Relaxed structures: Al4CO4

In Al4CO4, a fraction x of the Al atoms was replaced by Ga. Every composition used one cell of 18 atoms with 8 of these sites, and the atoms and the lattice relaxed.

Al4CO4 (Cmc21), relaxed in vdW-DF2 (VASP):
{"group": "Cmc2_1", "cell": {"a": 5.83, "b": 8.677, "c": 9.231}, "sites": [["Al", "4a", 0, 0.0616, 0.9987], ["Al", "4a", 0, 0.3994, 0.9177], ["Al", "8b", 0.23, 0.3344, 0.2093], ["C", "4a", 0, 0.1963, 0.8248], ["O", "4a", 0, 0.1938, 0.155], ["O", "4a", 0, 0.4403, 0.2986], ["O", "8b", 0.2446, 0.0661, 0.5329]]}

Al7GaC2O8 (Cm), relaxed in PBEsol (our DFT code):
{"group": "Cm", "cell": {"a": 8.591, "b": 5.778, "c": 9.152, "beta": 90.16}, "sites": [["Al", "2a", 0.0609, 0, 0.9983], ["Al", "2a", 0.1005, 0.5, 0.4195], ["Al", "2a", 0.3976, 0, 0.9186], ["Al", "4b", 0.1645, 0.2716, 0.7109], ["Al", "4b", 0.3354, 0.2271, 0.207], ["C", "2a", 0.1943, 0, 0.826], ["C", "2a", 0.301, 0.5, 0.3201], ["Ga", "2a", 0.4353, 0.5, 0.4918], ["O", "2a", 0.0572, 0.5, 0.7996], ["O", "2a", 0.1947, 0, 0.1539], ["O", "2a", 0.3059, 0.5, 0.6624], ["O", "2a", 0.4406, 0, 0.299], ["O", "4b", 0.0716, 0.2483, 0.5335], ["O", "4b", 0.4345, 0.255, 0.0332]]}

Al7GaC2O8 (Cm), relaxed in LDA (CP2K):
{"group": "Cm", "cell": {"a": 8.485, "b": 5.725, "c": 9.048, "beta": 90.15}, "sites": [["Al", "2a", 0.0599, 0, 0.9974], ["Al", "2a", 0.1008, 0.5, 0.4185], ["Al", "2a", 0.3971, 0, 0.918], ["Al", "4b", 0.166, 0.2713, 0.7115], ["Al", "4b", 0.3338, 0.2276, 0.2071], ["C", "2a", 0.194, 0, 0.8259], ["C", "2a", 0.3007, 0.5, 0.3193], ["Ga", "2a", 0.4362, 0.5, 0.4912], ["O", "2a", 0.0581, 0.5, 0.8], ["O", "2a", 0.193, 0, 0.1545], ["O", "2a", 0.308, 0.5, 0.6645], ["O", "2a", 0.4391, 0, 0.2993], ["O", "4b", 0.0735, 0.2491, 0.5334], ["O", "4b", 0.4333, 0.2549, 0.033]]}

Al3Ga5C2O8 (P1), relaxed in PBEsol (our DFT code):
18
Lattice="2.9379 -4.3565 0.021 2.937 4.3559 0.0081 0.0461 -0.0137 9.2844" pbc="T T T"
Ga 2.937 3.811 0.068
Ga 2.947 0.921 0.795
C 2.912 2.659 1.663
O 2.998 -0.554 1.883
Ga 1.558 -1.476 2.698
Al 4.259 -1.454 2.756
O 2.995 -2.712 3.176
O 1.493 -0.611 4.392
O 4.447 -0.64 4.356
Ga 2.96 -3.821 4.746
Al 2.971 -0.87 5.405
C 2.933 -2.623 6.288
O 3.022 0.5 6.495
Ga 1.571 1.458 7.308
Al 4.285 1.426 7.364
O 3.016 2.667 7.806
O 1.49 0.581 8.985
O 4.502 0.608 8.953

Al3Ga5C2O8 (P1), relaxed in vdW-DF2 (VASP):
18
Lattice="3.0091 -4.4597 0.0281 3.0078 4.4588 0.0143 0.0673 -0.0146 9.4842" pbc="T T T"
Ga 3.008 3.906 0.079
Ga 3.021 0.93 0.836
C 2.963 2.711 1.721
O 3.091 -0.597 1.932
Ga 1.592 -1.54 2.762
Al 4.36 -1.504 2.83
O 3.1 -2.8 3.235
O 4.544 -0.677 4.454
O 1.556 -0.641 4.511
Ga 3.043 -3.918 4.868
Al 3.055 -0.866 5.54
C 2.993 -2.645 6.43
O 3.129 0.524 6.632
Ga 1.611 1.523 7.456
Al 4.399 1.47 7.524
O 3.129 2.74 7.96
O 4.627 0.633 9.129
O 1.546 0.608 9.184

Al3Ga5C2O8 (P1), relaxed in LDA (CP2K):
18
Lattice="2.9213 -4.3098 0.0243 2.9217 4.3101 0.0118 0.0573 -0.0132 9.2096" pbc="T T T"
Ga 2.918 3.78 0.079
Ga 2.931 0.912 0.796
C 2.895 2.634 1.661
O 2.99 -0.564 1.869
Ga 1.551 -1.478 2.68
Al 4.241 -1.451 2.739
O 2.989 -2.703 3.144
O 4.421 -0.646 4.327
O 1.494 -0.615 4.367
Ga 2.945 -3.789 4.719
Al 2.96 -0.859 5.371
C 2.92 -2.589 6.241
O 3.02 0.508 6.44
Ga 1.568 1.461 7.245
Al 4.273 1.427 7.304
O 3.012 2.655 7.738
O 1.495 0.582 8.914
O 4.488 0.617 8.879

AlGa3CO4 (Cc), relaxed in PBEsol (our DFT code):
{"group": "Cc", "cell": {"a": 5.898, "b": 8.782, "c": 9.31, "beta": 90.58}, "sites": [["Al", "4a", 0.2224, 0.3346, 0.2067], ["C", "4a", 0.4942, 0.3045, 0.3229], ["Ga", "4a", 0.0008, 0.3943, 0.9151], ["Ga", "4a", 0.2626, 0.1685, 0.7115], ["Ga", "4a", 0.4998, 0.4372, 0.4933], ["O", "4a", 0.0069, 0.1923, 0.1593], ["O", "4a", 0.0085, 0.4357, 0.3011], ["O", "4a", 0.2457, 0.0677, 0.5322], ["O", "4a", 0.2591, 0.429, 0.0373]]}

AlGa3CO4 (Cc), relaxed in LDA (CP2K):
{"group": "Cc", "cell": {"a": 5.867, "b": 8.703, "c": 9.243, "beta": 90.72}, "sites": [["Al", "4a", 0.2228, 0.3331, 0.2069], ["C", "4a", 0.4934, 0.3046, 0.3224], ["Ga", "4a", 0.0007, 0.3943, 0.9145], ["Ga", "4a", 0.2619, 0.1702, 0.7117], ["Ga", "4a", 0.4992, 0.438, 0.4925], ["O", "4a", 0.0075, 0.191, 0.1598], ["O", "4a", 0.0096, 0.4339, 0.3015], ["O", "4a", 0.2461, 0.0681, 0.5321], ["O", "4a", 0.259, 0.4276, 0.0378]]}

Ga4CO4 (Cmc21), relaxed in r2SCAN (our DFT code):
{"group": "Cmc2_1", "cell": {"a": 5.952, "b": 8.778, "c": 9.356}, "sites": [["C", "4a", 0, 0.1967, 0.8249], ["Ga", "4a", 0, 0.061, 0.9937], ["Ga", "4a", 0, 0.3967, 0.9164], ["Ga", "8b", 0.2345, 0.3302, 0.2103], ["O", "4a", 0, 0.1887, 0.1585], ["O", "4a", 0, 0.436, 0.3005], ["O", "8b", 0.2436, 0.069, 0.5322]]}

Ga4CO4 (Cmc21), relaxed in vdW-DF2 (VASP):
{"group": "Cmc2_1", "cell": {"a": 6.146, "b": 9.029, "c": 9.624}, "sites": [["C", "4a", 0, 0.1983, 0.8253], ["Ga", "4a", 0, 0.0601, 0.9927], ["Ga", "4a", 0, 0.3985, 0.9151], ["Ga", "8b", 0.2357, 0.3275, 0.2106], ["O", "4a", 0, 0.1859, 0.1598], ["O", "4a", 0, 0.4326, 0.3012], ["O", "8b", 0.2433, 0.0704, 0.5319]]}

Ga4CO4 (Cmc21), relaxed in LDA (CP2K):
{"group": "Cmc2_1", "cell": {"a": 5.946, "b": 8.704, "c": 9.314}, "sites": [["C", "4a", 0, 0.1969, 0.8248], ["Ga", "4a", 0, 0.0604, 0.9922], ["Ga", "4a", 0, 0.3968, 0.9164], ["Ga", "8b", 0.2355, 0.3283, 0.2105], ["O", "4a", 0, 0.1866, 0.1593], ["O", "4a", 0, 0.4338, 0.3013], ["O", "8b", 0.2434, 0.0699, 0.5321]]}
